Relaxed structures: K3YCl6

One point defect at a time was put into K3YCl6: Cl interstitial; Ne interstitial. The perfect cell has 30 atoms. Its lattice was held, and the atoms relaxed.

K3YCl6 (R-3), relaxed in r2SCAN:
{"group": "R-3", "cell": {"a": 7.813, "c": 18.57}, "sites": [["Cl", "18f", 0.0369, 0.2895, 0.5842], ["K", "3a", 0, 0, 0], ["K", "6c", 0, 0, 0.28], ["Y", "3b", 0, 0, 0.5]]}

A neutral Cl interstitial in K3YCl6 (R-3), 30-atom cell, spin-polarized, relaxed in r2SCAN (doubtful: the cell, or its vacuum, may be too small for this result):
31
Lattice="-3.9063 -6.7659 0 7.8125 0 0 0 0 18.5698" pbc="T T T"
Cl 4.89 -0.868 1.166
K -0.234 -4.704 1.667
Cl 4.42 -4.664 1.871
Cl 1.5 -2.074 2.03
Y 3.892 -2.362 3.095
Cl 6.266 -2.574 4.213
K -3.679 -6.733 4.411
Cl 3.441 -0.131 4.509
Cl 2.87 -3.835 5.044
K -0.001 -4.318 6.2
Cl 0.661 -1.469 7.169
K 3.847 -1.932 7.463
Cl 1.668 -6.069 8.112
Cl -2.461 -4.689 8.128
Y -3.816 -6.692 9.233
Cl 2.4 -0.734 10.25
K 0.137 -4.754 10.578
Cl 6.73 -1.874 10.581
Cl 3.385 -5.099 11.257
K 4.108 -2.276 12.265
Cl -0.053 -6.143 13.35
K -3.14 -6.661 13.721
Cl 1.661 -2.874 14.42
Cl 5.666 -3.636 14.452
Y 0.05 -4.622 15.565
Cl 2.152 -6.533 15.769
Cl -1.473 -6.475 16.71
K 4.087 -2.317 16.859
Cl 2.022 -4.67 17.603
Cl -0.789 -3.057 17.56
K -0.015 -0.3 18.54

A neutral Cl interstitial in K3YCl6 (R-3), 30-atom cell, spin-polarized, relaxed in PBEsol (doubtful: the cell, or its vacuum, may be too small for this result):
31
Lattice="-3.8776 -6.7161 0 7.7551 0 0 0 0 18.4446" pbc="T T T"
K -0.039 -0.267 -0.002
Cl 4.809 -0.922 1.131
K -0.253 -4.731 1.55
Cl 4.404 -4.603 1.906
Cl 1.382 -2.085 2.079
Y 3.788 -2.323 3.088
K -3.704 -6.65 4.422
Cl 6.045 -2.416 4.399
Cl 3.318 -0.055 4.396
Cl 2.779 -3.807 5.005
K -0.03 -4.269 6.171
Cl 0.729 -1.441 7.116
K 3.887 -1.909 7.301
Cl 1.704 -6.046 8.053
Cl -2.438 -4.623 8.118
Y -3.737 -6.654 9.174
Cl 2.454 -0.704 10.166
K 0.214 -4.757 10.523
Cl -0.966 -1.9 10.512
Cl 3.372 -5.12 11.212
K 4.149 -2.305 12.116
Cl -0.026 -6.163 13.29
K -3.098 -6.646 13.658
Cl -2.088 -3.66 14.323
Cl 1.681 -2.873 14.307
Y 0.092 -4.599 15.47
Cl 2.096 -6.471 15.595
Cl -1.445 -6.402 16.645
K 4.044 -2.307 16.672
Cl -0.768 -2.986 17.391
Cl 1.962 -4.601 17.508

A neutral Ne interstitial in K3YCl6 (R-3), 30-atom cell, relaxed in r2SCAN (doubtful: the cell, or its vacuum, may be too small for this result):
31
Lattice="-3.9063 -6.7659 0 7.8125 0 0 0 0 18.5698" pbc="T T T"
Cl 5.159 -0.657 1.206
Cl 4.612 -4.426 1.746
Cl 1.885 -2.114 1.693
K -0.064 -4.572 1.802
Y 4.119 -2.177 3.115
Cl -1.288 -2.417 4.194
Cl -0.496 -6.676 4.311
K -3.577 -6.58 5.137
Cl 3.033 -3.577 5.061
K 0.185 -4.288 6.228
Cl 1.952 -6.491 7.388
Cl -2.36 -5.046 7.869
Cl 0.95 -1.806 7.864
K 4.033 -2.266 7.962
Y 3.798 -6.6 9.279
Cl 2.842 -4.386 10.383
Cl 6.093 -1.559 10.502
Cl 1.69 -0.078 11.185
K -0.254 -4.246 11.272
K 3.697 -2.153 12.468
Cl 0.843 -6.197 13.441
K 3.929 -6.569 13.999
Cl -2.145 -4.033 14.028
Cl 1.133 -2.684 14.1
Y 0.025 -4.674 15.448
Ne 5.521 -1.35 15.69
Cl -1.354 -6.69 16.482
Cl 2.386 -5.176 16.587
Cl -0.641 -3.183 17.519
K 3.877 -2.625 17.64
K 0.14 -0.243 18.529

A neutral Ne interstitial in K3YCl6 (R-3), 30-atom cell, relaxed in PBEsol (doubtful: the cell, or its vacuum, may be too small for this result):
31
Lattice="-3.8776 -6.7161 0 7.7551 0 0 0 0 18.4446" pbc="T T T"
Cl 5.111 -0.642 1.207
Cl 4.58 -4.372 1.723
Cl 1.873 -2.106 1.685
K -0.074 -4.534 1.797
Y 4.089 -2.157 3.102
Cl -1.273 -2.398 4.153
Cl -0.506 -6.626 4.278
Cl 3.022 -3.555 5.031
K -3.552 -6.542 5.134
K 0.183 -4.257 6.195
Cl 1.93 -6.459 7.335
Cl -2.362 -5.013 7.803
Cl 0.95 -1.779 7.802
K 4.002 -2.259 7.908
Y 3.763 -6.551 9.214
Cl 2.807 -4.349 10.287
Cl 6.052 -1.563 10.412
Cl 1.665 -0.064 11.111
K -0.244 -4.209 11.228
K 3.672 -2.134 12.375
Cl 0.858 -6.152 13.35
K 3.925 -6.512 13.914
Cl -2.103 -4.014 13.906
Cl 1.125 -2.665 13.998
Y 0.034 -4.642 15.342
Ne 5.472 -1.363 15.586
Cl -1.355 -6.633 16.356
Cl 2.381 -5.128 16.463
Cl -0.621 -3.173 17.406
K 3.818 -2.6 17.562
K 0.133 -0.242 18.412
